Tetragonal Co2SiO4 from first principles

Co2SiO4 was built from Cu2SiO4 (I-42m) by replacing Cu by Co.

Method
Structure relaxed by LDA in the program VASP.

Computing times, on virtual CPUs of a shared server
Method | k-points | One run
LDA (VASP) | 10×10×10 | 3.1 min on 2 CPUs
One run is the wall time to compute the 7-atom cell from scratch, at fixed geometry with those k-points, plus any analysis of its bands, orbitals and charges, which differs between methods.

The cell's proportions changed by 54% as it relaxed. The density of states is a broadened average over interpolated bands, and can be 20% or more from the value at the Fermi level itself. LDA often misses the gap of magnetic compounds like this one. Bulk Co2SiO4 was computed with parallel spins. At its relaxed geometry under LDA, the lower of two antiparallel starts ends within 15 meV per magnetic atom, so the true order is left open.

Structure
The crystal is tetragonal (I-42m). Its primitive cell in extended XYZ format, in Å:
7
Lattice="-2.266 2.266 3.9438 2.266 -2.266 3.9438 2.266 2.266 -3.9438" pbc="T T T"
O 1.332 1.332 0.965
O -0.934 0.934 2.978
O 0.934 -0.934 2.978
O 0.934 0.934 4.909
Si 0 0 3.944
Co 2.266 0 1.972
Co 0 2.266 1.972

Properties
Formation energy (eV/atom): LDA gives −1.691
Spin moment per atom (μB): LDA gives 0.86
Volume per atom (Å³): LDA gives 11.57
Density of states at E_F (states/eV per atom): LDA gives 0.62

It has no band gap in LDA, and the states at the Fermi level are mainly Co d. Local-orbital PBE in the program CP2K disagrees on the band gap, giving 0.30 eV. The machine-learned potential PET-OMat-S has no result, as it relaxes the crystal to another structure.

Experiment
A sample of this composition has been made, with a cell that fits Pnma (Tang, 2012).